Computed properties of Pd12AuGe3 (P4/mmm)

Pd12AuGe3 was built from Pd12NiSn3 (P4/mmm) by replacing Ni by Au, then replacing Sn by Ge.

How was it computed?
The geometry is from r2SCAN (VASP, 500 eV cutoff) under symmetry constraints. Values from PBEsol (VASP) and the machine-learned potential PET-OMat-S follow a separate relaxation.

Computing times, on virtual CPUs of a shared AMD EPYC server
Method | k-points | One run
r2SCAN (VASP) | 7×7×2 | 3.7 min on 8 CPUs
PBEsol (VASP) | 7×7×2 | 3.5 min on 4 CPUs
PET-OMat-S | n/a | under 1 s on 1 CPU
One run is the wall time to compute the 16-atom cell from scratch, at fixed geometry with those k-points, plus any analysis of its bands, orbitals and charges, which differs between methods.

A machine-learned potential finds that this structure, once disturbed, distorts and gains at least 32 meV per atom. Optical values are for the mean permittivity over polarisations, from direct transitions, broadened by 0.1 eV or more, and lack excitons, local fields and phonons. They have a k-mesh of their own (10×10×4), which can leave them a few per cent off. Free electrons have Gaussian fillings of 0.2 eV here, and an assumed damping of 0.1 eV. In tests on known metals, the reflectance of orange or red light was typically 5 points off, but up to 30 in coloured ones such as copper and gold.

Where are the atoms?
The crystal is tetragonal (P4/mmm). Its primitive cell in fractional coordinates:
a, b, c = 3.922, 3.922, 15.657 Å; α, β, γ = 90°, 90°, 90°
Au 0 0 0
Pd 0.5 0.5 0
Pd 0.5 0.5 0.5
Pd 0.5 0.5 0.2558
Pd 0.5 0.5 0.7442
Pd 0 0.5 0.1318
Pd 0 0.5 0.8682
Pd 0.5 0 0.1318
Pd 0.5 0 0.8682
Pd 0 0.5 0.3775
Pd 0 0.5 0.6225
Pd 0.5 0 0.3775
Pd 0.5 0 0.6225
Ge 0 0 0.5
Ge 0 0 0.2451
Ge 0 0 0.7549

What does the calculation predict?
Formation energy (eV/atom): r2SCAN gives −0.267, PBEsol gives −0.306, PET-OMat-S gives −0.302
Volume per atom (Å³): r2SCAN gives 15.05, PBEsol gives 14.66, PET-OMat-S gives 15.40
Reflectance at 589 nm (%): r2SCAN gives 65.5, PBEsol gives 64.6
Refractive index at 589 nm: r2SCAN gives 3.12, PBEsol gives 3.19

It has no band gap in r2SCAN, and the states at the Fermi level are mainly Pd d.

What is known of its stability?
At 0 K, PET-OMat-S finds it unstable, with imaginary vibration in a supercell of 64 atoms (down to 80i cm⁻¹).